Na2NbPO6 (R32)

This crystal was derived from Na2NbNO6 (R32; itself made from LiNO3 by substitution) by replacing N by P.

We optimised the atoms and lattice with plane-wave PBEsol in Quantum ESPRESSO, keeping the symmetry. We then ran the hybrid PBE0 (VASP) on the result.

Computing times, on virtual CPUs of a shared server
Method | k-points | One run
PBEsol (Quantum ESPRESSO) | 6×6×6 | 3.8 min on 2 CPUs
r2SCAN (VASP) | 6×6×6 | not given
PBE0 (VASP) | 3×3×3 | not given
One run is the wall time to compute the 10-atom cell from scratch, at fixed geometry with those k-points, plus any analysis of its bands, orbitals and charges, which differs between methods.

A machine-learned potential finds that this structure, once disturbed, distorts and gains at least 313 meV per atom. The PBE0 k-mesh misses a band edge, which was reached by a step of 0.13 eV along the PBEsol bands. The formation energy's elemental references include orthorhombic P.

The crystal is trigonal (R32). Its primitive cell in JSON:
{"lattice_angstrom": [[2.8034, 1.6186, 5.1764], [-2.8034, 1.6186, 5.1764], [0.0, -3.2371, 5.1764]], "species": ["P", "O", "O", "O", "O", "O", "O", "Na", "Na", "Nb"], "fractional": [[0.5, 0.5, 0.5], [0.3196, 0.6804, 0.0], [0.0, 0.3196, 0.6804], [0.6804, 0.0, 0.3196], [0.2325, 0.7675, 0.5], [0.5, 0.2325, 0.7675], [0.7675, 0.5, 0.2325], [0.7474, 0.7474, 0.7474], [0.2526, 0.2526, 0.2526], [0.0, 0.0, 0.0]]}

Property | Method and value
Band gap (eV) | PBEsol gives 1.97, PBE0 gives 4.27
Formation energy (eV/atom) | PBEsol gives −1.965
Volume per atom (Å³) | PBEsol gives 14.09
Harmonic-mean electron mass (m_e) | PBEsol gives 1.092

In PBEsol the gap is indirect; the valence edge is mainly O p; the conduction edge is mainly Nb d and Nb s. RevPBE in the program VASP disagrees on the volume per atom, giving 16.51 Å³. Local-orbital PBE in the program CP2K disagrees on the volume per atom, giving 15.18 Å³.

At 0 K, the machine-learned potential MACE-MPA-0+D3(BJ) finds it unstable, with imaginary vibration at the zone centre (down to 230i cm⁻¹).